Relaxed structures: Fe3Ga

In Fe3Ga, one Ga atom in 8 was replaced by Mg, Ag or Bi. All runs used one cell of 32 atoms, in which the atoms and the lattice relaxed.

Mg substituting for Ga in Fe3Ga (Fm-3m), 1 in 8, spin-polarized, relaxed in r2SCAN:
{"group": "Fm-3m", "cell": {"a": 11.628}, "sites": [["Fe", "8c", 0.25, 0.25, 0.25], ["Fe", "24e", 0, 0, 0.2487], ["Fe", "32f", 0.1252, 0.1252, 0.1252], ["Fe", "32f", 0.1263, 0.1263, 0.3737], ["Ga", "4a", 0, 0, 0], ["Ga", "24d", 0, 0.25, 0.25], ["Mg", "4b", 0, 0, 0.5]]}

Mg substituting for Ga in Fe3Ga (Fm-3m), 1 in 8, spin-polarized, relaxed in PBEsol:
{"group": "Fm-3m", "cell": {"a": 11.367}, "sites": [["Fe", "8c", 0.25, 0.25, 0.25], ["Fe", "24e", 0, 0, 0.2498], ["Fe", "32f", 0.1252, 0.1252, 0.1252], ["Fe", "32f", 0.1268, 0.1268, 0.3732], ["Ga", "4a", 0, 0, 0], ["Ga", "24d", 0, 0.25, 0.25], ["Mg", "4b", 0, 0, 0.5]]}

Ag substituting for Ga in Fe3Ga (Fm-3m), 1 in 8, spin-polarized, relaxed in r2SCAN:
{"group": "Fm-3m", "cell": {"a": 11.647}, "sites": [["Ag", "4b", 0, 0, 0.5], ["Fe", "8c", 0.25, 0.25, 0.25], ["Fe", "24e", 0, 0, 0.2484], ["Fe", "32f", 0.1251, 0.1251, 0.1251], ["Fe", "32f", 0.1269, 0.1269, 0.3731], ["Ga", "4a", 0, 0, 0], ["Ga", "24d", 0, 0.25, 0.25]]}

Ag substituting for Ga in Fe3Ga (Fm-3m), 1 in 8, spin-polarized, relaxed in PBEsol:
{"group": "Fm-3m", "cell": {"a": 11.386}, "sites": [["Ag", "4b", 0, 0, 0.5], ["Fe", "8c", 0.25, 0.25, 0.25], ["Fe", "24e", 0, 0, 0.2501], ["Fe", "32f", 0.1254, 0.1254, 0.1254], ["Fe", "32f", 0.1281, 0.1281, 0.3719], ["Ga", "4a", 0, 0, 0], ["Ga", "24d", 0, 0.25, 0.25]]}

Bi substituting for Ga in Fe3Ga (Fm-3m), 1 in 8, spin-polarized, relaxed in r2SCAN:
{"group": "Fm-3m", "cell": {"a": 11.689}, "sites": [["Bi", "4b", 0, 0, 0.5], ["Fe", "8c", 0.25, 0.25, 0.25], ["Fe", "24e", 0, 0, 0.2484], ["Fe", "32f", 0.1244, 0.1244, 0.1244], ["Fe", "32f", 0.1305, 0.1305, 0.3695], ["Ga", "4a", 0, 0, 0], ["Ga", "24d", 0, 0.25, 0.25]]}

Bi substituting for Ga in Fe3Ga (Fm-3m), 1 in 8, spin-polarized, relaxed in PBEsol:
{"group": "Fm-3m", "cell": {"a": 11.425}, "sites": [["Bi", "4b", 0, 0, 0.5], ["Fe", "8c", 0.25, 0.25, 0.25], ["Fe", "24e", 0, 0, 0.2465], ["Fe", "32f", 0.1251, 0.1251, 0.1251], ["Fe", "32f", 0.1298, 0.1298, 0.3702], ["Ga", "4a", 0, 0, 0], ["Ga", "24d", 0, 0.25, 0.25]]}
